Relaxed structures: NiFe

The amount of Al in NiFe was varied, by putting it in place of one Fe atom (site 1 of 4) in cells of 32, 16 and 8 atoms. In each cell the atoms and the lattice relaxed.

NiFe (P4mm), spin-polarized, relaxed in PBE (VASP):
{"group": "P4mm", "cell": {"a": 2.505, "c": 14.416}, "sites": [["Fe", "1a", 0, 0, 0.0048], ["Fe", "1b", 0.5, 0.5, 0.3746], ["Fe", "1b", 0.5, 0.5, 0.6231], ["Fe", "1b", 0.5, 0.5, 0.872], ["Ni", "1a", 0, 0, 0.2512], ["Ni", "1a", 0, 0, 0.4985], ["Ni", "1a", 0, 0, 0.7475], ["Ni", "1b", 0.5, 0.5, 0.1283]]}

Al substituting for Fe (site 1 of 4) in NiFe (P4mm), 6.25% Al, spin-polarized, relaxed in PBE (VASP):
{"group": "I4mm", "cell": {"a": 5.03, "c": 28.702}, "sites": [["Al", "2a", 0, 0, 0.0031], ["Fe", "2a", 0, 0, 0.5024], ["Fe", "4b", 0, 0.5, 0.0015], ["Fe", "8c", 0.2489, 0.2489, 0.4361], ["Fe", "8c", 0.2498, 0.2498, 0.8117], ["Fe", "8c", 0.2498, 0.2498, 0.6873], ["Ni", "2a", 0, 0, 0.1251], ["Ni", "2a", 0, 0, 0.2493], ["Ni", "2a", 0, 0, 0.374], ["Ni", "2a", 0, 0, 0.6256], ["Ni", "2a", 0, 0, 0.7493], ["Ni", "2a", 0, 0, 0.8744], ["Ni", "4b", 0, 0.5, 0.1256], ["Ni", "4b", 0, 0.5, 0.2493], ["Ni", "4b", 0, 0.5, 0.3741], ["Ni", "8c", 0.2486, 0.2486, 0.5639]]}

Al substituting for Fe (site 1 of 4) in NiFe (P4mm), 12.5% Al, spin-polarized, relaxed in PBE (VASP):
16
Lattice="-2.5264 2.5264 0 -2.5264 -2.5264 0 2.5264 0 14.2729" pbc="T T T"
Al 0 0 0.098
Ni -1.263 -1.263 1.822
Ni -1.263 1.263 1.822
Ni -2.526 0 3.583
Ni 0 0 3.572
Fe -1.263 -1.263 5.345
Fe -1.263 1.263 5.345
Ni -2.526 0 7.121
Ni 0 0 7.116
Fe -1.263 -1.263 8.899
Fe -1.263 1.263 8.899
Ni -2.526 0 10.692
Ni 0 0 10.693
Fe -1.263 -1.263 12.455
Fe -1.263 1.263 12.455
Fe 0 0 14.265

Al substituting for Fe (site 1 of 4) in NiFe (P4mm), 25% Al, spin-polarized, relaxed in PBE (VASP):
8
Lattice="2.5636 0 0 0 2.5636 0 0 0 14.0109" pbc="T T T"
Al 0 0 0.072
Ni 1.282 1.282 1.763
Ni 0 0 3.506
Fe 1.282 1.282 5.236
Ni 0 0 6.984
Fe 1.282 1.282 8.74
Ni 0 0 10.505
Fe 1.282 1.282 12.233
